Crystal record: Y4IrTe3 (I4/mmm)

This crystal was built from Y4IrTe3 (Cmmm) by rearranging the Te and Ir atoms into a pattern of space group Immm.

r2SCAN: meta-GGA DFT (VASP), gave the structure
PBEsol: plane-wave DFT (Quantum ESPRESSO), relaxed for itself
PET-OMAD-S: machine-learned potential, relaxed for itself

Computing times, on virtual CPUs of a shared Intel Xeon server
Method | k-points | One run
r2SCAN (VASP) | 5×5×5 | not given
r2SCAN (GPAW) | 5×5×5 | 44 min on 8 CPUs
PBEsol (Quantum ESPRESSO) | 5×5×5 | not given
OFR2 (VASP) | 5×5×5 | not given
PET-OMAD-S | n/a | under 1 s on 1 CPU
One run is the wall time to compute the 16-atom cell from scratch, at fixed geometry with those k-points, plus any analysis of its bands, orbitals and charges, which differs between methods.

A machine-learned potential finds that this structure, once disturbed, distorts and gains at least 29 meV per atom. The density of states is a broadened average over interpolated bands, and can be 20% or more from the value at the Fermi level itself.

The crystal is tetragonal (I4/mmm). Its primitive cell in POSCAR format:
Y4IrTe3
1.0
0 0 8.5738
4.2869 -6.099 4.2869
4.2869 6.099 4.2869
Y Te Ir
8 6 2
Direct
0.75 0.2417 0.2417
0.2666 0.2417 0.2417
0.2334 0.7583 0.7583
0.75 0.7583 0.7583
0.75 0.7171 0.2829
0.25 0.75 0.25
0.75 0.2829 0.7171
0.25 0.25 0.75
0.25 0 0
0.75 0 0.5
0.25 0 0.5
0.75 0.5 0
0.25 0.5 0
0.25 0.5 0.5
0.75 0 0
0.75 0.5 0.5

Property | r2SCAN | PBEsol | PET-OMAD-S
Formation energy (eV/atom) | −1.230 | −1.053 | −1.074
Volume per atom (Å³) | 28.02 | 26.75 | 26.65
Density of states within 0.4 eV of E_F (states/eV per atom) | 0.71 | 0.74 | n/a

It has no band gap in r2SCAN.

At 0 K, PET-OMAD-S finds it unstable, with imaginary vibration at the zone centre (down to 63i cm⁻¹). In r2SCAN another ordering, of space group Cmmm, lies 203 meV/atom lower.